Relaxed structures: CaZrO3

In CaZrO3, every Zr atom was replaced by Ti or Sn. Each began in the structure of CaZrO3, and the atoms and the lattice relaxed within its symmetry.

CaZrO3 (P4/mbm), unstable to distortion according to a learned potential, relaxed in PBEsol (VASP):
{"group": "P4/mbm", "cell": {"a": 5.632, "c": 4.116}, "sites": [["Ca", "2c", 0, 0.5, 0.5], ["O", "2b", 0, 0, 0.5], ["O", "4g", 0.1731, 0.6731, 0], ["Zr", "2a", 0, 0, 0]]}

CaZrO3 (P4/mbm), unstable to distortion according to a learned potential, relaxed in r2SCAN (VASP):
{"group": "P4/mbm", "cell": {"a": 5.662, "c": 4.131}, "sites": [["Ca", "2c", 0, 0.5, 0.5], ["O", "2b", 0, 0, 0.5], ["O", "4g", 0.1748, 0.6748, 0], ["Zr", "2a", 0, 0, 0]]}

CaZrO3 (P4/mbm), unstable to distortion according to a learned potential, relaxed in LDA (GPAW):
{"group": "P4/mbm", "cell": {"a": 5.556, "c": 4.071}, "sites": [["Ca", "2c", 0, 0.5, 0.5], ["O", "2b", 0, 0, 0.5], ["O", "4g", 0.172, 0.672, 0], ["Zr", "2a", 0, 0, 0]]}

CaTiO3 (P4/mbm), unstable to distortion according to a learned potential, relaxed in HSE06 (VASP):
{"group": "P4/mbm", "cell": {"a": 5.364, "c": 3.881}, "sites": [["Ca", "2c", 0, 0.5, 0.5], ["O", "2b", 0, 0, 0.5], ["O", "4g", 0.1959, 0.6959, 0], ["Ti", "2a", 0, 0, 0]]}

CaTiO3 (P4/mbm), unstable to distortion according to a learned potential, relaxed in PBEsol (VASP):
{"group": "P4/mbm", "cell": {"a": 5.347, "c": 3.888}, "sites": [["Ca", "2c", 0, 0.5, 0.5], ["O", "2b", 0, 0, 0.5], ["O", "4g", 0.1913, 0.6913, 0], ["Ti", "2a", 0, 0, 0]]}

CaTiO3 (P4/mbm), unstable to distortion according to a learned potential, relaxed in r2SCAN (VASP):
{"group": "P4/mbm", "cell": {"a": 5.374, "c": 3.902}, "sites": [["Ca", "2c", 0, 0.5, 0.5], ["O", "2b", 0, 0, 0.5], ["O", "4g", 0.1936, 0.6936, 0], ["Ti", "2a", 0, 0, 0]]}

CaTiO3 (P4/mbm), unstable to distortion according to a learned potential, relaxed in LDA (GPAW):
{"group": "P4/mbm", "cell": {"a": 5.289, "c": 3.861}, "sites": [["Ca", "2c", 0, 0.5, 0.5], ["O", "2b", 0, 0, 0.5], ["O", "4g", 0.1886, 0.6886, 0], ["Ti", "2a", 0, 0, 0]]}

CaSnO3 (P4/mbm), unstable to distortion according to a learned potential, relaxed in HSE06 (VASP):
{"group": "P4/mbm", "cell": {"a": 5.563, "c": 4.059}, "sites": [["Ca", "2c", 0, 0.5, 0.5], ["O", "2b", 0, 0, 0.5], ["O", "4g", 0.1793, 0.6793, 0], ["Sn", "2a", 0, 0, 0]]}

CaSnO3 (P4/mbm), unstable to distortion according to a learned potential, relaxed in PBEsol (VASP):
{"group": "P4/mbm", "cell": {"a": 5.56, "c": 4.076}, "sites": [["Ca", "2c", 0, 0.5, 0.5], ["O", "2b", 0, 0, 0.5], ["O", "4g", 0.1753, 0.6753, 0], ["Sn", "2a", 0, 0, 0]]}

CaSnO3 (P4/mbm), unstable to distortion according to a learned potential, relaxed in LDA (GPAW):
{"group": "P4/mbm", "cell": {"a": 5.483, "c": 4.025}, "sites": [["Ca", "2c", 0, 0.5, 0.5], ["O", "2b", 0, 0, 0.5], ["O", "4g", 0.1755, 0.6755, 0], ["Sn", "2a", 0, 0, 0]]}

CaSnO3 (P4/mbm), held on the lattice of CaZrO3, relaxed in HSE06 (VASP):
{"group": "P4/mbm", "cell": {"a": 5.656, "c": 4.117}, "sites": [["Ca", "2c", 0, 0.5, 0.5], ["O", "2b", 0, 0, 0.5], ["O", "4g", 0.1818, 0.6818, 0], ["Sn", "2a", 0, 0, 0]]}

CaSnO3 (P4/mbm), held on the lattice of CaZrO3, relaxed in PBEsol (VASP):
{"group": "P4/mbm", "cell": {"a": 5.632, "c": 4.116}, "sites": [["Ca", "2c", 0, 0.5, 0.5], ["O", "2b", 0, 0, 0.5], ["O", "4g", 0.1771, 0.6771, 0], ["Sn", "2a", 0, 0, 0]]}

CaSnO3 (P4/mbm), held on the lattice of CaZrO3, relaxed in r2SCAN (VASP):
{"group": "P4/mbm", "cell": {"a": 5.662, "c": 4.131}, "sites": [["Ca", "2c", 0, 0.5, 0.5], ["O", "2b", 0, 0, 0.5], ["O", "4g", 0.1809, 0.6809, 0], ["Sn", "2a", 0, 0, 0]]}

CaSnO3 (P4/mbm), held on the lattice of CaZrO3, relaxed in LDA (GPAW):
{"group": "P4/mbm", "cell": {"a": 5.556, "c": 4.071}, "sites": [["Ca", "2c", 0, 0.5, 0.5], ["O", "2b", 0, 0, 0.5], ["O", "4g", 0.1773, 0.6773, 0], ["Sn", "2a", 0, 0, 0]]}
